Relaxed structures: Mg4SeTe3

Films of Mg4SeTe3 with (11-20) faces were cut to different thicknesses. Each has the bulk's composition, and bare surfaces. Indices refer to the conventional cell of the ordered crystal (R3m). The in-plane lattice was held at the bulk's, and all atoms relaxed.

Mg4SeTe3 (R3m), relaxed in HSE06 (VASP):
{"group": "R3m", "cell": {"a": 4.473, "c": 43.925}, "sites": [["Mg", "3a", 0, 0, 0], ["Mg", "3a", 0, 0, 0.2589], ["Mg", "3a", 0, 0, 0.5058], ["Mg", "3a", 0, 0, 0.7529], ["Se", "3a", 0, 0, 0.3175], ["Te", "3a", 0, 0, 0.0636], ["Te", "3a", 0, 0, 0.5694], ["Te", "3a", 0, 0, 0.8165]]}

The (11-20) surface of Mg4SeTe3 (R3m), 4.5 Å film, relaxed in HSE06 (VASP):
16
Lattice="14.8671 0.0008 0 -1.3459 7.6287 0 0 0 15.231" pbc="T T F"
Te 10.252 0.117 6.228
Te 6.158 2.167 6.201
Te 2.054 4.212 6.22
Se 12.909 5.998 6.614
Mg 7.757 0.261 7.334
Mg 3.655 2.283 7.295
Mg -0.441 4.139 7.325
Mg 10.534 5.884 7.381
Mg 0.232 0.324 7.906
Mg 11.207 2.069 7.85
Mg 7.084 4.075 7.897
Mg 2.982 6.097 7.936
Se 13.582 2.184 8.617
Te 2.727 0.398 9.011
Te 9.579 3.932 9.003
Te 5.485 5.981 9.03

The (11-20) surface of Mg4SeTe3 (R3m), 4.5 Å film, relaxed in PBEsol (VASP):
16
Lattice="14.828 0 0 -1.3427 7.611 0 0 0 15.231" pbc="T T F"
Te 10.208 0.071 6.228
Te 6.129 2.136 6.19
Te 2.044 4.194 6.201
Se 12.872 5.987 6.589
Mg 7.745 0.291 7.406
Mg 3.655 2.313 7.355
Mg -0.431 4.149 7.359
Mg 10.515 5.859 7.423
Mg 11.187 2.053 7.808
Mg 7.073 4.097 7.825
Mg 0.24 0.343 7.872
Mg 2.984 6.119 7.876
Se 13.544 2.181 8.642
Te 2.716 0.389 9.03
Te 9.537 3.876 9.003
Te 5.457 5.942 9.041

The (11-20) surface of Mg4SeTe3 (R3m), 4.5 Å film, relaxed in r2SCAN (VASP):
16
Lattice="14.8675 -0.0001 0 -1.3463 7.6315 0 0 0 15.231" pbc="T T F"
Te 10.251 0.105 6.229
Te 6.157 2.164 6.201
Te 2.053 4.222 6.219
Se 12.908 5.997 6.627
Mg 7.758 0.261 7.337
Mg 3.656 2.294 7.295
Mg -0.439 4.142 7.328
Mg 10.535 5.882 7.388
Mg 11.208 2.066 7.843
Mg 0.234 0.326 7.903
Mg 7.084 4.077 7.894
Mg 2.982 6.11 7.936
Se 13.581 2.181 8.604
Te 2.727 0.406 9.012
Te 9.578 3.921 9.002
Te 5.484 5.98 9.03

The (11-20) surface of Mg4SeTe3 (R3m), 6.7 Å film, relaxed in HSE06 (VASP):
24
Lattice="14.8671 0.0008 0 -1.3459 7.6287 0 0 0 17.462" pbc="T T F"
Te 10.442 0.517 6.288
Te 6.269 2.432 6.265
Te 2.082 4.326 6.294
Se 13.011 6.132 6.586
Mg 3.626 2.164 6.846
Mg 7.791 0.261 6.859
Mg 10.548 5.938 6.892
Mg -0.532 4.038 7.003
Te 2.741 0.371 8.731
Mg 11.09 1.731 8.731
Se 13.654 2.255 8.731
Mg 6.842 3.615 8.731
Te 9.612 4.12 8.731
Mg 2.731 5.535 8.731
Te 5.513 6.089 8.731
Mg 13.495 7.481 8.731
Mg -0.532 4.038 10.459
Mg 7.791 0.261 10.603
Mg 3.626 2.164 10.616
Mg 10.548 5.938 10.57
Se 13.011 6.132 10.876
Te 10.442 0.517 11.174
Te 6.269 2.432 11.197
Te 2.082 4.326 11.168

The (11-20) surface of Mg4SeTe3 (R3m), 6.7 Å film, relaxed in PBEsol (VASP):
24
Lattice="14.828 0 0 -1.3427 7.611 0 0 0 17.462" pbc="T T F"
Te 10.422 0.527 6.276
Te 6.258 2.441 6.252
Te 2.081 4.327 6.28
Se 12.983 6.129 6.566
Mg 7.774 0.27 6.88
Mg 3.62 2.164 6.866
Mg 10.519 5.924 6.911
Mg -0.529 4.032 7.016
Te 2.727 0.353 8.731
Mg 11.058 1.705 8.731
Se 13.617 2.235 8.731
Mg 6.81 3.589 8.731
Te 9.578 4.09 8.731
Mg 2.714 5.499 8.731
Te 5.489 6.064 8.731
Mg 13.448 7.448 8.731
Mg -0.529 4.032 10.446
Mg 7.774 0.27 10.582
Mg 3.62 2.164 10.596
Mg 10.519 5.924 10.551
Se 12.983 6.129 10.896
Te 10.422 0.527 11.186
Te 6.258 2.441 11.211
Te 2.081 4.327 11.182

The (11-20) surface of Mg4SeTe3 (R3m), 6.7 Å film, relaxed in r2SCAN (VASP):
24
Lattice="14.8675 -0.0001 0 -1.3463 7.6315 0 0 0 17.462" pbc="T T F"
Te 10.444 0.516 6.286
Te 6.269 2.431 6.263
Te 2.08 4.327 6.292
Se 13.011 6.132 6.589
Mg 3.625 2.164 6.841
Mg 7.792 0.26 6.853
Mg 10.55 5.938 6.887
Mg -0.535 4.039 6.999
Te 2.74 0.372 8.731
Mg 11.094 1.732 8.731
Se 13.655 2.256 8.731
Mg 6.844 3.618 8.731
Te 9.614 4.121 8.731
Mg 2.731 5.54 8.731
Te 5.514 6.093 8.731
Mg 13.494 7.487 8.731
Mg -0.535 4.039 10.463
Mg 7.792 0.26 10.609
Mg 3.625 2.164 10.621
Mg 10.55 5.938 10.575
Se 13.011 6.132 10.873
Te 10.444 0.516 11.176
Te 6.269 2.431 11.199
Te 2.08 4.327 11.17

The (11-20) surface of Mg4SeTe3 (R3m), 8.9 Å film, relaxed in HSE06 (VASP):
32
Lattice="14.8671 0.0008 0 -1.3459 7.6287 0 0 0 19.693" pbc="T T F"
Te 10.454 0.512 6.198
Te 6.257 2.418 6.203
Te 2.064 4.311 6.209
Se 13.019 6.137 6.646
Mg 7.841 0.338 6.962
Mg 3.646 2.24 6.983
Mg 10.562 6.002 7.03
Mg -0.472 4.104 7.193
Mg 11.121 1.802 8.549
Mg 2.784 5.646 8.508
Mg 6.896 3.696 8.556
Mg 13.509 7.548 8.692
Te 2.749 0.424 8.835
Se 13.659 2.286 8.831
Te 9.652 4.161 8.837
Te 5.538 6.128 8.764
Te 10.324 0.347 10.856
Te 6.211 2.313 10.929
Te 2.077 4.238 10.858
Se 12.986 6.1 10.862
Mg 14.182 3.734 11.001
Mg 10.448 5.617 11.144
Mg 6.223 7.51 11.137
Mg 3.457 1.832 11.185
Mg 0.201 0.289 12.5
Mg 11.235 2.187 12.663
Mg 7.168 4.152 12.731
Mg 2.973 6.055 12.711
Se 13.692 2.323 13.047
Te 2.736 0.497 13.484
Te 9.782 4.326 13.495
Te 5.584 6.232 13.49

The (11-20) surface of Mg4SeTe3 (R3m), 8.9 Å film, relaxed in PBEsol (VASP):
32
Lattice="14.828 0 0 -1.3427 7.611 0 0 0 19.693" pbc="T T F"
Te 10.43 0.511 6.182
Te 6.239 2.415 6.19
Te 2.059 4.301 6.19
Se 12.986 6.128 6.624
Mg 7.832 0.36 7.015
Mg 3.643 2.252 7.039
Mg 10.532 5.995 7.077
Mg -0.458 4.111 7.237
Mg 11.094 1.788 8.534
Mg 6.871 3.681 8.545
Mg 2.773 5.627 8.488
Mg 13.466 7.522 8.683
Se 13.623 2.27 8.85
Te 5.516 6.105 8.785
Te 2.736 0.41 8.864
Te 9.619 4.133 8.866
Te 10.29 0.328 10.827
Te 2.064 4.216 10.829
Se 12.952 6.075 10.843
Te 6.187 2.3 10.908
Mg 14.137 3.716 11.01
Mg 6.2 7.487 11.148
Mg 3.444 1.822 11.205
Mg 10.422 5.594 11.159
Mg 0.214 0.306 12.456
Mg 11.203 2.189 12.616
Mg 7.16 4.165 12.678
Mg 2.972 6.058 12.654
Se 13.658 2.323 13.069
Te 2.73 0.495 13.503
Te 9.759 4.316 13.511
Te 5.568 6.221 13.503

The (11-20) surface of Mg4SeTe3 (R3m), 8.9 Å film, relaxed in r2SCAN (VASP):
32
Lattice="14.8675 -0.0001 0 -1.3463 7.6315 0 0 0 19.693" pbc="T T F"
Te 10.458 0.513 6.195
Te 6.259 2.42 6.201
Te 2.062 4.315 6.207
Se 13.019 6.138 6.651
Mg 7.841 0.336 6.949
Mg 3.645 2.24 6.969
Mg 10.563 6.001 7.018
Mg -0.475 4.102 7.185
Mg 2.782 5.648 8.512
Mg 11.122 1.801 8.554
Mg 6.896 3.696 8.56
Mg 13.507 7.551 8.696
Te 2.749 0.427 8.827
Se 13.659 2.286 8.828
Te 9.653 4.162 8.83
Te 5.538 6.13 8.757
Te 10.326 0.346 10.863
Te 6.211 2.314 10.936
Te 2.076 4.242 10.866
Se 12.986 6.101 10.865
Mg 14.18 3.735 10.997
Mg 10.449 5.616 11.139
Mg 6.223 7.511 11.133
Mg 3.455 1.832 11.181
Mg 0.198 0.287 12.508
Mg 11.236 2.185 12.675
Mg 7.168 4.151 12.744
Mg 2.972 6.056 12.724
Se 13.692 2.322 13.042
Te 2.735 0.5 13.486
Te 9.784 4.329 13.498
Te 5.585 6.235 13.493

The (11-20) surface of Mg4SeTe3 (R3m), 11.2 Å film, relaxed in HSE06 (VASP):
40
Lattice="14.8671 0.0008 0 -1.3459 7.6287 0 0 0 21.9241" pbc="T T F"
Te 10.486 0.573 6.219
Te 6.282 2.47 6.187
Te 2.069 4.352 6.246
Se 13.054 6.173 6.711
Mg 7.851 0.366 6.884
Mg 3.659 2.253 6.887
Mg 10.588 6.037 6.961
Mg -0.465 4.113 7.21
Mg 11.126 1.813 8.618
Mg 6.9 3.714 8.58
Mg 2.781 5.646 8.585
Te 2.75 0.431 8.713
Te 9.654 4.177 8.72
Te 5.543 6.146 8.669
Mg 13.517 7.55 8.8
Se 13.665 2.291 8.85
Te 10.383 0.419 10.962
Mg 3.485 1.875 10.962
Te 6.238 2.359 10.962
Mg 14.159 3.736 10.962
Te 2.064 4.286 10.962
Mg 10.444 5.637 10.962
Se 12.994 6.122 10.962
Mg 6.268 7.552 10.962
Se 13.665 2.291 13.074
Mg 13.517 7.55 13.124
Te 2.75 0.431 13.211
Te 9.654 4.177 13.204
Mg 11.126 1.813 13.306
Mg 6.9 3.714 13.345
Mg 2.781 5.646 13.339
Te 5.543 6.146 13.255
Mg -0.465 4.113 14.714
Mg 7.851 0.366 15.04
Mg 3.659 2.253 15.037
Mg 10.588 6.037 14.963
Se 13.054 6.173 15.213
Te 10.486 0.573 15.705
Te 6.282 2.47 15.737
Te 2.069 4.352 15.678

The (11-20) surface of Mg4SeTe3 (R3m), 11.2 Å film, relaxed in PBEsol (VASP):
40
Lattice="14.828 0 0 -1.3427 7.611 0 0 0 21.9241" pbc="T T F"
Te 10.466 0.583 6.209
Te 6.271 2.479 6.178
Te 2.069 4.356 6.237
Se 13.028 6.172 6.697
Mg 7.841 0.386 6.924
Mg 3.658 2.265 6.924
Mg 10.56 6.031 6.994
Mg -0.452 4.118 7.244
Mg 11.096 1.795 8.618
Mg 6.873 3.696 8.582
Mg 2.769 5.622 8.589
Te 2.735 0.419 8.72
Te 9.621 4.151 8.731
Te 5.522 6.124 8.677
Mg 13.473 7.523 8.806
Se 13.63 2.274 8.857
Te 10.356 0.412 10.962
Mg 3.47 1.863 10.962
Te 6.218 2.349 10.962
Mg 14.112 3.715 10.962
Te 2.05 4.272 10.962
Mg 10.413 5.613 10.962
Se 12.96 6.097 10.962
Mg 6.25 7.527 10.962
Se 13.63 2.274 13.067
Mg 13.473 7.523 13.118
Te 2.735 0.419 13.204
Te 9.621 4.151 13.193
Te 5.522 6.124 13.247
Mg 11.096 1.795 13.306
Mg 6.873 3.696 13.342
Mg 2.769 5.622 13.335
Mg -0.452 4.118 14.68
Mg 10.56 6.031 14.93
Mg 7.841 0.386 15.001
Mg 3.658 2.265 15
Se 13.028 6.172 15.227
Te 10.466 0.583 15.715
Te 6.271 2.479 15.746
Te 2.069 4.356 15.687

The (11-20) surface of Mg4SeTe3 (R3m), 11.2 Å film, relaxed in r2SCAN (VASP):
40
Lattice="14.8675 -0.0001 0 -1.3463 7.6315 0 0 0 21.9241" pbc="T T F"
Te 10.489 0.572 6.216
Te 6.282 2.468 6.184
Te 2.066 4.352 6.244
Se 13.053 6.172 6.718
Mg 7.853 0.364 6.875
Mg 3.657 2.252 6.88
Mg 10.588 6.036 6.956
Mg -0.469 4.112 7.206
Mg 11.129 1.813 8.619
Mg 6.901 3.715 8.58
Mg 2.781 5.649 8.584
Te 2.75 0.433 8.712
Te 9.655 4.177 8.719
Te 5.544 6.149 8.667
Mg 13.517 7.555 8.803
Se 13.666 2.291 8.852
Te 10.384 0.418 10.962
Mg 3.483 1.878 10.962
Te 6.237 2.36 10.962
Mg 14.157 3.74 10.962
Te 2.063 4.291 10.962
Mg 10.445 5.638 10.962
Se 12.994 6.125 10.962
Mg 6.268 7.555 10.962
Se 13.666 2.291 13.072
Mg 13.517 7.555 13.121
Te 2.75 0.433 13.212
Te 9.655 4.177 13.205
Mg 11.129 1.813 13.305
Mg 6.901 3.715 13.345
Mg 2.781 5.649 13.34
Te 5.544 6.149 13.258
Mg -0.469 4.112 14.718
Mg 7.853 0.364 15.049
Mg 3.657 2.252 15.044
Mg 10.588 6.036 14.968
Se 13.053 6.172 15.206
Te 10.489 0.572 15.708
Te 6.282 2.468 15.74
Te 2.066 4.352 15.68
